Relaxed structures: Al5P3As2

In Al5P3As2, every As atom was replaced by N or Sb. Each began in the structure of Al5P3As2, and the atoms and the lattice relaxed within its symmetry.

Al5P3N2 (R3m), relaxed in PBE:
{"group": "R3m", "cell": {"a": 3.579, "c": 44.527}, "sites": [["Al", "3a", 0, 0, 0.2036], ["Al", "3a", 0, 0, 0.3871], ["Al", "3a", 0, 0, 0.6116], ["Al", "3a", 0, 0, 0.7955], ["Al", "3a", 0, 0, 0.9992], ["N", "3a", 0, 0, 0.3443], ["N", "3a", 0, 0, 0.9567], ["P", "3a", 0, 0, 0.1506], ["P", "3a", 0, 0, 0.5587], ["P", "3a", 0, 0, 0.7426]]}

Al5P3Sb2 (R3m), relaxed in PBE:
{"group": "R3m", "cell": {"a": 4.089, "c": 50.364}, "sites": [["Al", "3a", 0, 0, 0.1974], ["Al", "3a", 0, 0, 0.4074], ["Al", "3a", 0, 0, 0.5922], ["Al", "3a", 0, 0, 0.8024], ["Al", "3a", 0, 0, 0.9998], ["P", "3a", 0, 0, 0.1499], ["P", "3a", 0, 0, 0.5449], ["P", "3a", 0, 0, 0.7549], ["Sb", "3a", 0, 0, 0.3543], ["Sb", "3a", 0, 0, 0.9469]]}

Al5P3Sb2 (R3m), held on the lattice of Al5P3As2, relaxed in PBE:
{"group": "R3m", "cell": {"a": 3.956, "c": 48.458}, "sites": [["Al", "3a", 0, 0, 0.1973], ["Al", "3a", 0, 0, 0.4083], ["Al", "3a", 0, 0, 0.5916], ["Al", "3a", 0, 0, 0.8027], ["Al", "3a", 0, 0, 0.9998], ["P", "3a", 0, 0, 0.1495], ["P", "3a", 0, 0, 0.544], ["P", "3a", 0, 0, 0.7548], ["Sb", "3a", 0, 0, 0.3551], ["Sb", "3a", 0, 0, 0.947]]}
